Relaxed structures: Hf2TaC3

Films of Hf2TaC3 were cut with (001) or (010) faces. Each has the bulk's composition, and bare surfaces. Indices refer to the conventional cell of the ordered crystal (Immm). On the cubic axes of the simpler crystal in which Hf and Ta aren't told apart, (001) is of the type {110} and (010) is of the type {100}. The in-plane lattice was held at the bulk's, and all atoms relaxed.

Hf2TaC3 (Immm), relaxed in rev-vdW-DF2 (CP2K):
{"group": "Immm", "cell": {"a": 3.225, "b": 4.559, "c": 9.69}, "sites": [["C", "2b", 0, 0.5, 0.5], ["C", "4j", 0, 0.5, 0.1621], ["Hf", "4i", 0, 0, 0.1672], ["Ta", "2c", 0, 0, 0.5]]}

The (001) surface of Hf2TaC3 (Immm), 14.5 Å film, relaxed in r2SCAN (VASP):
18
Lattice="3.2288 0 0 0 4.5655 0 0 0 25.8758" pbc="T T F"
C 1.614 0 6.593
Hf 1.614 2.283 6.593
Ta 0 0 8.001
C 0 2.283 8.025
C 1.614 0 9.687
Hf 1.614 2.283 9.735
Hf 0 0 11.305
C 0 2.283 11.356
C 1.614 0 12.938
Ta 1.614 2.283 12.938
C 0 2.283 14.52
Hf 0 0 14.571
Hf 1.614 2.283 16.141
C 1.614 0 16.189
Ta 0 0 17.874
C 0 2.283 17.851
C 1.614 0 19.283
Hf 1.614 2.283 19.283

The (001) surface of Hf2TaC3 (Immm), 14.5 Å film, relaxed in PBEsol (GPAW):
18
Lattice="3.2178 0 0 0 4.5489 0 0 0 25.8758" pbc="T T F"
C 1.609 0 6.609
Hf 1.609 2.274 6.61
Ta 0 0 8.034
C 0 2.274 8.054
C 1.609 0 9.689
Hf 1.609 2.274 9.742
Hf 0 0 11.313
C 0 2.274 11.369
C 1.609 0 12.938
Ta 1.609 2.274 12.938
C 0 2.274 14.506
Hf 0 0 14.563
Hf 1.609 2.274 16.134
C 1.609 0 16.187
Ta 0 0 17.841
C 0 2.274 17.822
C 1.609 0 19.267
Hf 1.609 2.274 19.266

The (001) surface of Hf2TaC3 (Immm), 14.5 Å film, relaxed in rev-vdW-DF2 (CP2K):
18
Lattice="3.2268 0 0 0 4.5599 0 0 0 25.8758" pbc="T T F"
C 1.613 0 6.611
Hf 1.613 2.28 6.589
Ta 0 0 8.025
C 0 2.28 8.036
C 1.613 0 9.688
Hf 1.613 2.28 9.738
Hf 0 0 11.31
C 0 2.28 11.362
C 1.613 0 12.938
Ta 1.613 2.28 12.938
C 0 2.28 14.514
Hf 0 0 14.566
Hf 1.613 2.28 16.138
C 1.613 0 16.187
C 0 2.28 17.84
Ta 0 0 17.851
C 1.613 0 19.265
Hf 1.613 2.28 19.286

The (010) surface of Hf2TaC3 (Immm), 9.1 Å film, relaxed in r2SCAN (VASP):
24
Lattice="9.7087 0 0 0 3.2288 0 0 0 19.8112" pbc="T T F"
C 1.551 0 6.456
C 4.854 0 6.478
C 8.158 0 6.456
Hf 3.22 1.614 6.535
Hf 6.489 1.614 6.535
Ta 0 1.614 6.67
C 3.273 1.614 8.725
C 6.436 1.614 8.725
Hf 1.642 0 8.8
Ta 4.854 0 8.773
Hf 8.066 0 8.8
C 0 1.614 8.755
Ta 0 1.614 11.038
Hf 3.212 1.614 11.011
Hf 6.497 1.614 11.011
C 1.581 0 11.086
C 4.854 0 11.056
C 8.127 0 11.086
Ta 4.854 0 13.142
Hf 1.635 0 13.276
Hf 8.074 0 13.276
C 0 1.614 13.333
C 3.304 1.614 13.355
C 6.405 1.614 13.355

The (010) surface of Hf2TaC3 (Immm), 9.1 Å film, relaxed in PBEsol (GPAW):
24
Lattice="9.6643 0 0 0 3.2178 0 0 0 19.8112" pbc="T T F"
C 1.539 0 6.461
C 4.832 0 6.484
C 8.125 0 6.461
Hf 3.201 1.609 6.543
Hf 6.463 1.609 6.543
Ta 0 1.609 6.683
C 3.262 1.609 8.731
C 6.402 1.609 8.731
Hf 1.636 0 8.803
Ta 4.832 0 8.774
Hf 8.028 0 8.803
C 0 1.609 8.768
C 4.832 0 11.043
Ta 0 1.609 11.037
Hf 3.196 1.609 11.008
Hf 6.468 1.609 11.008
C 1.57 0 11.081
C 8.095 0 11.081
Ta 4.832 0 13.128
Hf 1.631 0 13.269
Hf 8.033 0 13.269
C 0 1.609 13.327
C 3.293 1.609 13.35
C 6.372 1.609 13.35

The (010) surface of Hf2TaC3 (Immm), 9.1 Å film, relaxed in rev-vdW-DF2 (CP2K):
24
Lattice="9.6881 0 0 0 3.2268 0 0 0 19.8112" pbc="T T F"
C 1.544 0 6.46
C 4.844 0 6.485
C 8.144 0 6.46
Hf 3.211 1.613 6.537
Hf 6.477 1.613 6.537
Ta 0 1.613 6.674
C 3.268 1.613 8.727
C 6.421 1.613 8.727
Hf 1.638 0 8.803
Ta 4.844 0 8.774
Hf 8.05 0 8.803
C 0 1.613 8.762
C 4.844 0 11.049
Ta 0 1.613 11.038
Hf 3.206 1.613 11.008
Hf 6.482 1.613 11.008
C 1.577 0 11.084
C 8.112 0 11.084
Ta 4.844 0 13.137
Hf 1.633 0 13.274
Hf 8.055 0 13.274
C 0 1.613 13.326
C 3.3 1.613 13.351
C 6.388 1.613 13.351
